Relaxed structures: Cs2MnCl6

Films of Cs2MnCl6 with (110) faces were cut to different thicknesses. Each has the bulk's composition, and bare surfaces. Indices refer to the conventional cell of the ordered crystal (Fm-3m). The in-plane lattice was held at the bulk's, and all atoms relaxed.

Cs2MnCl6 (Fm-3m), spin-polarized, relaxed in HSE06:
{"group": "Fm-3m", "cell": {"a": 10.449}, "sites": [["Cl", "24e", 0, 0, 0.2184], ["Cs", "8c", 0.25, 0.25, 0.25], ["Mn", "4a", 0, 0, 0]]}

The (110) surface of Cs2MnCl6 (Fm-3m), 3.6 Å film, spin-polarized, relaxed in HSE06:
9
Lattice="7.39 0 0 0 10.4511 0 0 0 16.2" pbc="T T F"
Cl 2.081 5.226 6.48
Cl 5.309 5.226 6.48
Cl 3.695 2.935 8.1
Cs 0 2.994 8.1
Mn 3.695 5.226 8.1
Cs 0 7.457 8.1
Cl 3.695 7.516 8.1
Cl 2.081 5.226 9.72
Cl 5.309 5.226 9.72

The (110) surface of Cs2MnCl6 (Fm-3m), 3.6 Å film, spin-polarized, relaxed in PBEsol:
9
Lattice="7.1567 0 0 0 10.1211 0 0 0 16.2" pbc="T T F"
Cl 1.985 5.061 6.492
Cl 5.172 5.061 6.492
Cl 3.578 2.792 8.1
Cs 0 2.861 8.1
Mn 3.578 5.061 8.1
Cs 0 7.26 8.1
Cl 3.578 7.329 8.1
Cl 1.985 5.061 9.708
Cl 5.172 5.061 9.708

The (110) surface of Cs2MnCl6 (Fm-3m), 3.6 Å film, spin-polarized, relaxed in r2SCAN:
9
Lattice="7.2673 0 0 0 10.2775 0 0 0 16.2" pbc="T T F"
Cl 2.022 5.139 6.477
Cl 5.245 5.139 6.477
Cl 3.634 2.844 8.1
Cs 0 2.88 8.1
Mn 3.634 5.139 8.1
Cs 0 7.397 8.1
Cl 3.634 7.433 8.1
Cl 2.022 5.139 9.723
Cl 5.245 5.139 9.723

The (110) surface of Cs2MnCl6 (Fm-3m), 7.2 Å film, spin-polarized, relaxed in HSE06:
18
Lattice="7.39 0 0 0 10.4511 0 0 0 19.7783" pbc="T T F"
Cl 2.078 5.226 6.566
Cl 5.312 5.226 6.566
Cl 3.695 2.942 8.141
Mn 3.695 5.226 8.14
Cl 3.695 7.509 8.141
Cs 0 2.79 8.159
Cs 0 7.661 8.159
Cl 2.089 5.226 9.807
Cl 5.301 5.226 9.807
Cl 1.606 0 9.971
Cl 5.784 0 9.971
Mn 0 0 11.638
Cl 0 2.283 11.637
Cs 3.695 2.435 11.619
Cs 3.695 8.016 11.619
Cl 0 8.168 11.637
Cl 1.617 0 13.213
Cl 5.773 0 13.213

The (110) surface of Cs2MnCl6 (Fm-3m), 7.2 Å film, spin-polarized, relaxed in PBEsol:
18
Lattice="7.1567 0 0 0 10.1211 0 0 0 19.7783" pbc="T T F"
Cl 1.977 5.061 6.606
Cl 5.18 5.061 6.606
Cs 0 2.678 8.202
Cl 3.578 2.797 8.17
Mn 3.578 5.061 8.159
Cl 3.578 7.324 8.17
Cs 0 7.443 8.202
Cl 1.989 5.061 9.819
Cl 5.168 5.061 9.819
Cl 1.59 0 9.959
Cl 5.567 0 9.959
Mn 0 0 11.619
Cl 0 2.263 11.608
Cs 3.578 2.383 11.576
Cs 3.578 7.738 11.576
Cl 0 7.858 11.608
Cl 1.601 0 13.173
Cl 5.555 0 13.173

The (110) surface of Cs2MnCl6 (Fm-3m), 7.2 Å film, spin-polarized, relaxed in r2SCAN:
18
Lattice="7.2673 0 0 0 10.2775 0 0 0 19.7783" pbc="T T F"
Cl 2.019 5.139 6.557
Cl 5.249 5.139 6.557
Cl 3.634 2.851 8.146
Mn 3.634 5.139 8.131
Cl 3.634 7.426 8.146
Cs 0 2.703 8.154
Cs 0 7.575 8.154
Cl 2.021 5.139 9.802
Cl 5.246 5.139 9.802
Cl 1.613 0 9.976
Cl 5.654 0 9.976
Mn 0 0 11.647
Cl 0 2.288 11.633
Cs 3.634 2.436 11.625
Cs 3.634 7.841 11.625
Cl 0 7.99 11.633
Cl 1.615 0 13.222
Cl 5.652 0 13.222

The (110) surface of Cs2MnCl6 (Fm-3m), 10.7 Å film, spin-polarized, relaxed in HSE06:
27
Lattice="7.39 0 0 0 10.4511 0 0 0 23.3567" pbc="T T F"
Cl 2.077 5.226 6.449
Cl 5.313 5.226 6.449
Cl 3.695 2.94 8.048
Mn 3.695 5.226 8.024
Cl 3.695 7.511 8.048
Cs 0 2.806 8.105
Cs 0 7.645 8.105
Cl 2.079 5.226 9.678
Cl 5.311 5.226 9.678
Cl 1.606 0 10.054
Cl 5.784 0 10.054
Mn 0 0 11.678
Cl 0 2.282 11.678
Cs 3.695 2.628 11.678
Cs 3.695 7.823 11.678
Cl 0 8.169 11.678
Cl 1.606 0 13.303
Cl 5.784 0 13.303
Cl 2.079 5.226 13.679
Cl 5.311 5.226 13.679
Cs 0 2.806 15.251
Cl 3.695 2.94 15.308
Mn 3.695 5.226 15.333
Cl 3.695 7.511 15.308
Cs 0 7.645 15.251
Cl 2.077 5.226 16.908
Cl 5.313 5.226 16.908

The (110) surface of Cs2MnCl6 (Fm-3m), 10.7 Å film, spin-polarized, relaxed in PBEsol:
27
Lattice="7.1567 0 0 0 10.1211 0 0 0 23.3567" pbc="T T F"
Cl 1.977 5.061 6.559
Cl 5.18 5.061 6.559
Cl 3.578 2.796 8.147
Mn 3.578 5.061 8.115
Cl 3.578 7.325 8.147
Cs 0 2.691 8.199
Cs 0 7.43 8.199
Cl 1.98 5.061 9.761
Cl 5.177 5.061 9.761
Cl 1.592 0 10.069
Cl 5.565 0 10.069
Mn 0 0 11.678
Cl 0 2.262 11.678
Cs 3.578 2.545 11.678
Cs 3.578 7.576 11.678
Cl 0 7.859 11.678
Cl 1.592 0 13.288
Cl 5.565 0 13.288
Cl 1.98 5.061 13.596
Cl 5.177 5.061 13.596
Cs 0 2.691 15.157
Cl 3.578 2.796 15.21
Mn 3.578 5.061 15.241
Cl 3.578 7.325 15.21
Cs 0 7.43 15.157
Cl 1.977 5.061 16.798
Cl 5.18 5.061 16.798

The (110) surface of Cs2MnCl6 (Fm-3m), 10.7 Å film, spin-polarized, relaxed in r2SCAN:
27
Lattice="7.2673 0 0 0 10.2775 0 0 0 23.3567" pbc="T T F"
Cl 2.018 5.139 6.484
Cl 5.249 5.139 6.484
Cs 0 2.716 8.126
Cl 3.634 2.849 8.091
Mn 3.634 5.139 8.06
Cl 3.634 7.429 8.091
Cs 0 7.561 8.126
Cl 2.014 5.139 9.719
Cl 5.253 5.139 9.719
Cl 1.611 0 10.053
Cl 5.656 0 10.053
Mn 0 0 11.678
Cl 0 2.286 11.678
Cs 3.634 2.586 11.678
Cs 3.634 7.691 11.678
Cl 0 7.992 11.678
Cl 1.611 0 13.304
Cl 5.656 0 13.304
Cl 2.014 5.139 13.638
Cl 5.253 5.139 13.638
Cs 0 2.716 15.23
Cs 0 7.561 15.23
Cl 3.634 2.849 15.266
Mn 3.634 5.139 15.297
Cl 3.634 7.429 15.266
Cl 2.018 5.139 16.873
Cl 5.249 5.139 16.873

The (110) surface of Cs2MnCl6 (Fm-3m), 14.3 Å film, spin-polarized, relaxed in HSE06:
36
Lattice="7.39 0 0 0 10.4511 0 0 0 26.935" pbc="T T F"
Cl 2.079 5.226 6.413
Cl 5.311 5.226 6.413
Cs 0 2.804 8.044
Cl 3.695 2.941 8.014
Mn 3.695 5.226 7.99
Cl 3.695 7.51 8.014
Cs 0 7.647 8.044
Cl 2.079 5.226 9.645
Cl 5.311 5.226 9.645
Cl 1.606 0 9.941
Cl 5.784 0 9.941
Mn 0 0 11.568
Cl 0 2.283 11.586
Cs 3.695 2.622 11.627
Cs 3.695 7.83 11.627
Cl 0 8.168 11.586
Cl 1.615 0 13.179
Cl 5.775 0 13.179
Cl 2.08 5.226 13.756
Cl 5.31 5.226 13.756
Cs 0 2.604 15.308
Cl 3.695 2.943 15.349
Cl 3.695 7.508 15.349
Cs 0 7.847 15.308
Mn 3.695 5.226 15.367
Cl 2.089 5.226 16.994
Cl 5.301 5.226 16.994
Cl 1.616 0 17.29
Cl 5.774 0 17.29
Mn 0 0 18.945
Cl 0 2.285 18.921
Cs 3.695 2.422 18.891
Cs 3.695 8.029 18.891
Cl 0 8.166 18.921
Cl 1.616 0 20.522
Cl 5.774 0 20.522

The (110) surface of Cs2MnCl6 (Fm-3m), 14.3 Å film, spin-polarized, relaxed in PBEsol:
36
Lattice="7.1567 0 0 0 10.1211 0 0 0 26.935" pbc="T T F"
Cl 1.979 5.061 6.574
Cl 5.178 5.061 6.574
Mn 3.578 5.061 8.132
Cs 0 2.688 8.197
Cl 3.578 2.797 8.163
Cl 3.578 7.324 8.163
Cs 0 7.433 8.197
Cl 1.979 5.061 9.778
Cl 5.177 5.061 9.778
Cl 1.592 0 10.028
Cl 5.565 0 10.028
Mn 0 0 11.641
Cl 0 2.263 11.658
Cs 3.578 2.539 11.68
Cs 3.578 7.583 11.68
Cl 0 7.858 11.658
Cl 1.601 0 13.236
Cl 5.556 0 13.236
Cl 1.978 5.061 13.699
Cl 5.179 5.061 13.699
Cs 0 2.522 15.255
Cl 3.578 2.798 15.277
Mn 3.578 5.061 15.294
Cl 3.578 7.323 15.277
Cs 0 7.599 15.255
Cl 1.987 5.061 16.907
Cl 5.17 5.061 16.907
Cl 1.599 0 17.157
Cl 5.558 0 17.157
Cs 3.578 2.372 18.738
Cs 3.578 7.749 18.738
Mn 0 0 18.803
Cl 0 2.264 18.772
Cl 0 7.857 18.772
Cl 1.6 0 20.361
Cl 5.557 0 20.361

The (110) surface of Cs2MnCl6 (Fm-3m), 14.3 Å film, spin-polarized, relaxed in r2SCAN:
36
Lattice="7.2673 0 0 0 10.2775 0 0 0 26.935" pbc="T T F"
Cl 2.019 5.139 6.47
Cl 5.248 5.139 6.47
Mn 3.634 5.139 8.048
Cs 0 2.715 8.096
Cl 3.634 2.85 8.078
Cl 3.634 7.428 8.078
Cs 0 7.563 8.096
Cl 2.014 5.139 9.707
Cl 5.253 5.139 9.707
Cl 1.612 0 9.988
Cl 5.656 0 9.988
Mn 0 0 11.617
Cl 0 2.287 11.629
Cl 0 7.99 11.629
Cs 3.634 2.579 11.655
Cs 3.634 7.699 11.655
Cl 1.617 0 13.229
Cl 5.65 0 13.229
Cl 2.016 5.139 13.706
Cl 5.251 5.139 13.706
Cs 0 2.56 15.28
Cl 3.634 2.852 15.306
Mn 3.634 5.139 15.318
Cl 3.634 7.426 15.306
Cs 0 7.717 15.28
Cl 2.022 5.139 16.947
Cl 5.245 5.139 16.947
Cl 1.62 0 17.228
Cl 5.647 0 17.228
Cs 3.634 2.424 18.839
Cs 3.634 7.853 18.839
Mn 0 0 18.887
Cl 0 2.289 18.857
Cl 0 7.988 18.857
Cl 1.614 0 20.465
Cl 5.653 0 20.465
